MgPb2SnSeS3 (Pm)

This crystal was derived from MgPb2SnTe4 (P2/m) by replacing Te by S, then replacing 25% of the S by Se in an ordered pattern.

Structure relaxed by r2SCAN in our DFT code. Relaxed separately: the hybrid HSE06 (our DFT code), PBEsol (our DFT code) and the machine-learned potential MACE-MPA-0.

Computing times, on virtual CPUs of a shared AMD EPYC server
Method | k-points | One run
r2SCAN (our DFT code) | 4×7×4 | 90 s on 1 CPU
PBEsol (our DFT code) | 4×7×4 | 60 s on 1 CPU
SCAN (VASP) | 4×7×4 | not given
HSE06 (our DFT code) | 2×4×2 | 78 s on 1 CPU
MACE-MPA-0 | n/a | under 1 s on 1 CPU
One run is the wall time to compute the 8-atom cell from scratch, at fixed geometry with those k-points, plus any analysis of its bands, orbitals and charges, which differs between methods. Semilocal runs correct the energies, forces and stresses of HSE06 (our DFT code) for a coarse k-mesh, and a single run's time leaves them out.

Spin-orbit coupling is left out of the properties listed below, though the crystal holds Pb. The formation energy's elemental references include the S8 molecule. The HSE06 k-mesh is coarse, which can put its gap about 0.1 eV off. A review of the runs doubts the formation energy, volume per atom and band gap from BLYP (VASP), as this method may have relaxed the cell to another structure than the given one.

The crystal is monoclinic (Pm). Its primitive cell in extended XYZ format, in Å:
8
Lattice="7.1212 0 -0.0141 0 4.0802 0 -2.3704 0 6.8141" pbc="T T T"
Mg 5.83 2.04 3.34
Sn 2.48 0 3.417
Se -0.058 0 4.967
S 4.879 0 1.945
S 1.108 2.04 1.734
S 3.671 2.04 4.887
Pb 7.09 0 0.044
Pb 3.495 2.04 0.037

Mg has 4 S at 2.65 to 2.89 and 2 Se at 2.88 Å; Sn has 5 S at 2.78 to 2.98 and 1 Se at 2.97 Å.

Property | r2SCAN | HSE06 | PBEsol | MACE-MPA-0
Band gap (eV) | 0.15 | 0.53 | 0.00 | n/a
Formation energy (eV/atom) | −0.799 | −0.709 | −0.705 | −0.671
Volume per atom (Å³) | 24.73 | 24.96 | 23.84 | 25.55
Bulk modulus (GPa) | n/a | n/a | 60 | 41
Harmonic-mean electron mass (m_e) | n/a | 0.224 | n/a | n/a
Harmonic-mean hole mass (m_e) | n/a | 0.19 | n/a | n/a
Shear modulus (GPa) | n/a | n/a | 31 | 18
Debye temperature from elasticity (K) | n/a | n/a | 253 | 198

BLYP in the program VASP disagrees on the volume per atom, giving 27.63 Å³.

At 0 K, r2SCAN finds no imaginary vibration at the zone centre.